Relaxed structures: CdZn3Se4

In CdZn3Se4 at 12 GPa, every Se atom was replaced by S or Te. Each began in the structure of CdZn3Se4, and the atoms and the lattice relaxed at 12 GPa within its symmetry.

CdZn3Se4 (Cm), at 12 GPa, relaxed in LDA (CP2K):
{"group": "Cm", "cell": {"a": 14.325, "b": 3.819, "c": 6.63, "beta": 116.83}, "sites": [["Cd", "2a", 0.0099, 0, 0.3312], ["Se", "2a", 0.1829, 0.5, 0.0265], ["Se", "2a", 0.2024, 0, 0.5336], ["Se", "2a", 0.4227, 0, 0.0779], ["Se", "2a", 0.4417, 0.5, 0.6165], ["Zn", "2a", 0.241, 0, 0.9148], ["Zn", "2a", 0.2603, 0.5, 0.4223], ["Zn", "2a", 0.4997, 0, 0.8378]]}

CdZn3Te4 (Cm), at 12 GPa, relaxed in PBE (VASP) (doubtful):
{"group": "Cm", "cell": {"a": 14.622, "b": 4.199, "c": 6.786, "beta": 110.98}, "sites": [["Cd", "2a", 0.0267, 0, 0.268], ["Te", "2a", 0.1691, 0.5, 0.0239], ["Te", "2a", 0.2159, 0, 0.5116], ["Te", "2a", 0.3993, 0, 0.1557], ["Te", "2a", 0.4674, 0.5, 0.6467], ["Zn", "2a", 0.2198, 0, 0.8802], ["Zn", "2a", 0.2893, 0.5, 0.4092], ["Zn", "2a", 0.473, 0, 0.8654]]}

CdZn3Te4 (Cm), at 12 GPa, relaxed in LDA (CP2K):
{"group": "Cm", "cell": {"a": 14.459, "b": 4.138, "c": 6.681, "beta": 111.18}, "sites": [["Cd", "2a", 0.0253, 0, 0.2764], ["Te", "2a", 0.1699, 0.5, 0.0201], ["Te", "2a", 0.2155, 0, 0.5089], ["Te", "2a", 0.3993, 0, 0.1525], ["Te", "2a", 0.4654, 0.5, 0.6474], ["Zn", "2a", 0.2209, 0, 0.8787], ["Zn", "2a", 0.2877, 0.5, 0.4073], ["Zn", "2a", 0.4767, 0, 0.8694]]}
